Relaxed structures: Pb4Cd3S5Te2

One point defect at a time was put into Pb4Cd3S5Te2: S vacancy (site 4 of 5); Te-on-Pb antisite (site 2 of 4). The perfect cell has 28 atoms. Its lattice was held, and the atoms relaxed.

Pb4Cd3S5Te2 (P1), relaxed in LDA (CP2K):
28
Lattice="0 -8.2405 0 -8.9321 -2.0601 -0.0108 3.7493 -4.1202 -9.2523" pbc="T T T"
S 0.875 -12.354 -8.638
S 0.875 -8.234 -8.638
Pb -1.863 -12.36 -7.771
Pb -1.863 -8.24 -7.771
S -4.781 -12.361 -7.365
S -4.781 -8.241 -7.365
Pb 1.383 -10.305 -6.591
Pb 1.383 -6.185 -6.591
S -1.393 -10.305 -5.78
S -1.393 -6.185 -5.78
Pb -4.23 -10.305 -5.406
Pb -4.23 -6.185 -5.406
S 1.724 -8.234 -4.509
S 1.724 -4.114 -4.509
Cd -0.865 -8.24 -3.949
Cd -0.865 -4.12 -3.949
Te -3.658 -8.241 -3.199
Te -3.658 -4.121 -3.199
Cd -6.771 -8.241 -2.801
Cd -6.771 -4.121 -2.801
S -0.505 -6.179 -2.117
S -0.505 -2.059 -2.117
Cd -3.063 -6.18 -1.17
Cd -3.063 -2.059 -1.17
Te -6.023 -6.183 -0.84
Te -6.023 -2.063 -0.84
Pb -0.052 -8.239 -0.071
Pb -0.052 -4.118 -0.071

A neutral S vacancy (site 4 of 5) in Pb4Cd3S5Te2 (P1), 28-atom cell, relaxed in PBEsol (our DFT code):
27
Lattice="0 -8.2987 0 -9.0401 -2.0747 -0.0129 3.7927 -4.1494 -9.3625" pbc="T T T"
S 0.913 -12.68 -8.738
Pb -1.896 -12.468 -7.886
Pb -1.946 -8.369 -7.807
S -4.853 -12.428 -7.544
S -4.773 -8.341 -7.425
Pb 1.347 -10.413 -6.743
Pb 1.35 -6.252 -6.733
S -1.431 -6.243 -5.899
S -1.361 -10.396 -5.751
Pb -4.357 -6.169 -5.545
Pb -4.268 -10.38 -5.325
S 1.737 -4.335 -4.771
S 1.825 -8.521 -4.579
Cd -0.854 -8.32 -4.003
Cd -0.832 -4.207 -3.978
Te -3.786 -8.142 -3.293
Te -3.575 -4.235 -3.059
Cd -6.787 -8.407 -2.939
Cd -6.892 -4.126 -2.796
S -0.26 -6.308 -2.306
S -0.502 -2.077 -2.191
Cd -3.095 -1.859 -1.447
Te -6.245 -6.234 -0.952
Te -6.005 -2.129 -0.782
Cd -3.318 -5.362 -0.337
Pb -0.059 -8.26 -0.151
Pb -0.151 -4.211 -0.121

A neutral S vacancy (site 4 of 5) in Pb4Cd3S5Te2 (P1), 28-atom cell, relaxed in r2SCAN (our DFT code):
27
Lattice="0 -8.3978 0 -9.1732 -2.0994 -0.0167 3.8447 -4.1989 -9.4961" pbc="T T T"
S 0.937 -12.9 -8.869
Pb -1.912 -12.629 -8.019
Pb -2.001 -8.46 -7.906
S -4.897 -12.596 -7.686
S -4.868 -8.46 -7.531
Pb 1.361 -10.547 -6.791
Pb 1.36 -6.327 -6.846
S -1.517 -6.301 -6.061
S -1.34 -10.436 -5.816
Pb -4.386 -6.229 -5.61
Pb -4.321 -10.539 -5.401
S 1.699 -4.422 -4.904
S -7.248 -10.799 -4.662
Cd -0.839 -8.467 -4.04
Cd -0.818 -4.263 -3.982
Te -3.904 -8.283 -3.394
Te -3.574 -4.28 -3.11
Cd -6.888 -8.499 -2.997
Cd -7.047 -4.123 -2.763
S -0.246 -6.471 -2.418
S -0.514 -2.114 -2.203
Cd -3.154 -1.859 -1.489
Te -6.387 -6.281 -1.008
Te -6.106 -2.125 -0.765
Cd -3.389 -5.317 -0.299
Pb -0.074 -8.321 -0.163
Pb -0.103 -4.2 -0.043

A neutral S vacancy (site 4 of 5) in Pb4Cd3S5Te2 (P1), 28-atom cell, relaxed in LDA (CP2K):
27
Lattice="0 -8.2405 0 -8.9321 -2.0601 -0.0108 3.7493 -4.1202 -9.2523" pbc="T T T"
S 0.893 -12.564 -8.621
Pb -1.883 -12.384 -7.782
Pb -1.9 -8.302 -7.724
S -4.81 -12.36 -7.454
S -4.697 -8.282 -7.346
Pb 1.336 -10.324 -6.661
Pb 1.335 -6.185 -6.676
S -1.405 -6.201 -5.834
S -1.354 -10.33 -5.702
Pb -4.299 -6.141 -5.49
Pb -4.221 -10.299 -5.277
S 1.732 -4.303 -4.729
S 1.804 -8.459 -4.543
Cd -0.845 -8.26 -3.964
Cd -0.835 -4.162 -3.937
Te -3.747 -8.111 -3.271
Te -3.58 -4.22 -3.057
Cd -6.712 -8.339 -2.891
Cd -6.752 -4.121 -2.786
S -0.288 -6.261 -2.255
S -0.498 -2.084 -2.148
Cd -3.067 -1.874 -1.403
Te -6.169 -6.204 -0.899
Te -5.956 -2.114 -0.752
Cd -3.212 -5.308 -0.322
Pb -0.068 -8.187 -0.135
Pb -0.136 -4.153 -0.089

A neutral Te-on-Pb antisite (site 2 of 4) in Pb4Cd3S5Te2 (P1), 28-atom cell, relaxed in PBEsol (our DFT code):
28
Lattice="0 -8.2987 0 -9.0401 -2.0747 -0.0129 3.7927 -4.1494 -9.3625" pbc="T T T"
S 1.02 -8.355 -8.755
S 1.003 -12.422 -8.713
Pb -1.809 -8.246 -7.884
Pb -1.879 -12.513 -7.816
S -4.614 -8.285 -7.575
S -4.79 -12.478 -7.492
Pb 1.41 -10.384 -6.56
Pb 1.56 -6.102 -6.458
S -1.057 -6.271 -5.98
S -1.428 -10.344 -5.943
Pb -4.286 -10.36 -5.564
Te -4.338 -6.275 -5.467
S 1.692 -8.327 -4.469
S 1.373 -4.087 -4.39
Cd -0.911 -8.252 -4.032
Cd -1.08 -4.161 -3.935
Te -3.841 -4.301 -3.46
Te -3.728 -8.189 -3.448
Cd -7.012 -8.254 -2.796
Cd -6.994 -4.179 -2.761
S -0.616 -6.259 -2.119
S -0.759 -2.049 -2.112
Cd -3.097 -6.226 -1.108
Te -5.919 -2.055 -1.028
Te -6.013 -6.266 -0.926
Cd -3.046 -2.083 -0.911
Pb 0 -8.295 -0.093
Pb -0.016 -4.152 -0.069

A neutral Te-on-Pb antisite (site 2 of 4) in Pb4Cd3S5Te2 (P1), 28-atom cell, relaxed in r2SCAN (our DFT code):
28
Lattice="0 -8.3978 0 -9.1732 -2.0994 -0.0167 3.8447 -4.1989 -9.4961" pbc="T T T"
S 1.039 -8.49 -8.907
S 1.027 -12.57 -8.838
Pb -1.836 -8.35 -8.011
Pb -1.907 -12.677 -7.93
S -4.676 -8.418 -7.736
S -4.872 -12.588 -7.645
Pb 1.413 -10.486 -6.632
Pb 1.579 -6.146 -6.481
S -1.456 -10.485 -6.088
S -1.032 -6.361 -6.118
Pb -4.31 -10.474 -5.702
Te -4.376 -6.339 -5.495
S 1.686 -8.44 -4.529
S 1.364 -4.129 -4.442
Cd -0.915 -8.325 -4.062
Cd -1.086 -4.185 -3.919
Te -3.758 -8.282 -3.561
Te -3.878 -4.35 -3.567
Cd -7.169 -8.364 -2.784
Cd -7.133 -4.224 -2.778
S -0.639 -6.351 -2.159
S -0.81 -2.05 -2.152
Cd -3.155 -6.32 -1.122
Te -5.988 -2.091 -1.066
Te -6.107 -6.346 -0.968
Cd -3.079 -2.114 -0.854
Pb -0.005 -8.388 -0.051
Pb -0.016 -4.202 -0.053

A neutral Te-on-Pb antisite (site 2 of 4) in Pb4Cd3S5Te2 (P1), 28-atom cell, relaxed in LDA (CP2K):
28
Lattice="0 -8.2405 0 -8.9321 -2.0601 -0.0108 3.7493 -4.1202 -9.2523" pbc="T T T"
S 0.981 -12.34 -8.598
S 1.013 -8.275 -8.636
Pb -1.797 -8.2 -7.782
Pb -1.858 -12.412 -7.712
S -4.551 -8.234 -7.483
S -4.733 -12.368 -7.414
Pb 1.39 -10.315 -6.505
Pb 1.503 -6.095 -6.434
S -1.408 -10.263 -5.872
S -1.058 -6.237 -5.915
Pb -4.249 -10.285 -5.498
Te -4.293 -6.219 -5.405
S 1.708 -8.275 -4.45
S 1.388 -4.072 -4.377
Cd -0.885 -8.209 -3.971
Cd -1.044 -4.128 -3.893
Te -3.695 -8.161 -3.393
Te -3.784 -4.226 -3.396
Cd -6.866 -8.203 -2.783
Cd -6.875 -4.155 -2.732
S -0.594 -6.219 -2.074
S -0.717 -2.027 -2.067
Cd -3.072 -6.175 -1.098
Cd -3.047 -2.063 -0.952
Te -5.898 -2.04 -0.959
Te -5.951 -6.223 -0.88
Pb -0.025 -8.231 -0.078
Pb -0.026 -4.119 -0.053
